Relaxed structures: Nb5In2

Films of Nb5In2 were cut with (001) or (100) faces. Each has the bulk's composition, and bare surfaces. Indices refer to the conventional cell of the ordered crystal (C2/m). On the tetragonal axes of the simpler crystal in which Nb and In aren't told apart, (001) is of the type {310} and (100) is of the type {210}. The in-plane lattice was held at the bulk's, and all atoms relaxed.

Nb5In2 (C2/m), relaxed in PBEsol:
{"group": "C2/m", "cell": {"a": 9.985, "b": 3.523, "c": 7.402, "beta": 96.17}, "sites": [["In", "4i", 0.0796, 0.5, 0.7163], ["Nb", "2a", 0, 0, 0], ["Nb", "4i", 0.1487, 0, 0.4226], ["Nb", "4i", 0.1978, 0.5, 0.1338]]}

Nb5In2 (C2/m), relaxed in r2SCAN+SOC:
{"group": "C2/m", "cell": {"a": 10.078, "b": 3.566, "c": 7.449, "beta": 96.5}, "sites": [["In", "4i", 0.0797, 0.5, 0.7164], ["Nb", "2a", 0, 0, 0], ["Nb", "4i", 0.1486, 0, 0.4229], ["Nb", "4i", 0.1981, 0.5, 0.1336]]}

The (001) surface of Nb5In2 (C2/m), 14.7 Å film, relaxed in r2SCAN:
14
Lattice="3.565 0 0 -1.7825 5.0408 0 0 0 26.5762" pbc="T T F"
Nb 0 1.896 6.933
In 0 4.753 7.274
Nb 1.783 2.941 8.678
Nb 0 0.911 9.499
Nb 0 3.96 10.622
In 1.783 1.835 11.677
Nb 1.783 4.679 12.71
Nb 0 2.793 13.867
In 1.783 0.596 14.899
Nb 1.783 3.512 15.955
Nb 0 1.52 17.078
Nb 0 4.531 17.898
In 1.783 2.72 19.302
Nb 0 0.536 19.643

The (001) surface of Nb5In2 (C2/m), 14.7 Å film, relaxed in PBEsol:
14
Lattice="3.5228 0 0 -1.7614 4.9928 0 0 0 26.5762" pbc="T T F"
Nb 0 1.893 6.969
In 0 4.712 7.279
Nb 1.761 2.922 8.708
Nb 0 0.906 9.515
Nb 0 3.938 10.64
In 1.761 1.823 11.685
Nb 1.761 4.638 12.71
Nb 0 2.763 13.866
In 1.761 0.585 14.891
Nb 1.761 3.464 15.936
Nb 0 1.503 17.061
Nb 0 4.48 17.868
In 1.761 2.689 19.297
Nb 0 0.515 19.607

The (001) surface of Nb5In2 (C2/m), 14.7 Å film, relaxed in r2SCAN+SOC:
14
Lattice="3.5655 0 0 -1.7827 5.0395 0 0 0 26.5762" pbc="T T F"
Nb 0 1.895 6.931
In 0 4.751 7.279
Nb 1.783 2.939 8.679
Nb 0 0.911 9.499
Nb 0 3.96 10.622
In 1.783 1.835 11.677
Nb 1.783 4.68 12.71
Nb 0 2.791 13.866
In 1.783 0.596 14.899
Nb 1.783 3.511 15.954
Nb 0 1.52 17.077
Nb 0 4.532 17.898
In 1.783 2.719 19.297
Nb 0 0.536 19.645

The (100) surface of Nb5In2 (C2/m), 9.9 Å film, relaxed in r2SCAN:
14
Lattice="3.565 0 0 0 7.4507 0 0 0 21.8876" pbc="T T F"
Nb 0 5.726 6.638
Nb 1.783 3.78 7.334
In 0 1.471 7.384
Nb 1.783 6.806 8.347
In 0 4.732 9.425
Nb 1.783 2.433 9.806
Nb 0 0.2 10.347
Nb 1.783 5.615 11.54
Nb 0 3.381 12.081
In 1.783 1.083 12.462
Nb 0 6.459 13.54
In 1.783 4.344 14.504
Nb 0 2.035 14.554
Nb 1.783 0.089 15.25

The (100) surface of Nb5In2 (C2/m), 9.9 Å film, relaxed in PBEsol:
14
Lattice="3.5228 0 0 0 7.4026 0 0 0 21.8876" pbc="T T F"
Nb 0 5.678 6.672
In 0 1.444 7.374
Nb 1.761 3.746 7.382
Nb 1.761 6.758 8.369
In 0 4.702 9.447
Nb 1.761 2.41 9.801
Nb 0 0.201 10.34
Nb 1.761 5.576 11.548
Nb 0 3.367 12.086
In 1.761 1.075 12.441
Nb 0 6.422 13.519
Nb 0 2.031 14.505
In 1.761 4.333 14.514
Nb 1.761 0.099 15.215

The (100) surface of Nb5In2 (C2/m), 9.9 Å film, relaxed in r2SCAN+SOC:
14
Lattice="3.5655 0 0 0 7.4491 0 0 0 21.8876" pbc="T T F"
Nb 0 5.728 6.637
Nb 1.783 3.781 7.331
In 0 1.473 7.389
Nb 1.783 6.806 8.348
In 0 4.732 9.424
Nb 1.783 2.434 9.808
Nb 0 0.2 10.349
Nb 1.783 5.613 11.539
Nb 0 3.38 12.08
In 1.783 1.082 12.464
Nb 0 6.457 13.539
In 1.783 4.341 14.499
Nb 0 2.032 14.556
Nb 1.783 0.086 15.25
